Relaxed structures: In2S3

In In2S3, every In atom was replaced by Al or Ga. Each began in the structure of In2S3, and the atoms and the lattice relaxed within its symmetry.

Ga2S3 (R-3c), held on the lattice of In2S3, relaxed in PBE:
{"group": "R-3c", "cell": {"a": 6.664, "c": 17.887}, "sites": [["Ga", "12c", 0, 0, 0.1527], ["S", "18e", 0, 0.2969, 0.25]]}
